Computed properties of Pb2SnSi3C6 (P1)

Pb2SnSi3C6 was built from GeSi2C3 (Cm; itself made from C by substitution) by replacing 25% of the Si by Sn in an ordered pattern, then replacing Ge by Pb.

Method
Our DFT code relaxed the cell in r2SCAN, with our DFT code's soft PAW datasets, plane waves to 500 eV, Gaussian smearing of 0.1 eV. A copy was also relaxed with the hybrid HSE06 (our DFT code), PBEsol (our DFT code) and the machine-learned potential SevenNet-l3i5.

Computing times, on virtual CPUs of a shared AMD EPYC server
Method | k-points | One run
r2SCAN (our DFT code) | 7×7×6 | 3.3 min on 1 CPU
r2SCAN (VASP) | 7×7×6 | not given
PBEsol (our DFT code) | 7×7×6 | 2.4 min on 1 CPU
r2SCAN+rVV10+SOC (our DFT code) | 7×7×6 | 2.7 min on 4 CPUs
HSE06 (our DFT code) | 7×7×6 | 2.7 min on 6 CPUs
HSEsol (our DFT code) | 7×7×6 | 2.7 min on 6 CPUs
SevenNet-l3i5 | n/a | under 1 s on 1 CPU
One run is the wall time to compute the 12-atom cell from scratch, at fixed geometry with those k-points, plus any analysis of its bands, orbitals and charges, which differs between methods.

The formation energy's elemental references include diamond-cubic C. HSE06 tends to make a metal's bands too wide and its moments too large, so a GGA is often nearer to measurement. The density of states is a broadened average over interpolated bands, and can be 20% or more from the value at the Fermi level itself.

Structure
The crystal is triclinic (P1). Its primitive cell in fractional coordinates:
a, b, c = 5.758, 5.909, 6.047 Å; α, β, γ = 102.63°, 79.11°, 62.58°
C 0.9703 0.9364 0.9765
C 0.4457 0.4918 0.5157
C 0.1741 0.2342 0.4676
C 0.6229 0.7318 0.9505
C 0.7261 0.9241 0.8957
C 0.2427 0.4384 0.4083
Sn 0.8763 0.1453 0.3637
Si 0.3597 0.6491 0.856
Si 0.3933 0.3128 0.0434
Si 0.8961 0.7919 0.5471
Pb 0.0144 0.2993 0.8671
Pb 0.5283 0.7948 0.3584

Properties
Method | Formation energy (eV/atom) | Volume per atom (Å³) | Bulk modulus (GPa) | Density of states within 0.4 eV of E_F (states/eV per atom)
r2SCAN | 0.813 | 14.00 | n/a | 0.09
HSE06 | 0.883 | 13.76 | n/a | 0.04
PBEsol | 0.810 | 13.87 | n/a | 0.15
SevenNet-l3i5 | 0.745 | 14.64 | 104 | n/a

It has no band gap in r2SCAN. It has none in HSE06 or HSEsol either.

Stability
At 0 K, SevenNet-l3i5 finds no imaginary vibration at the zone centre. In r2SCAN it is unstable against its elements.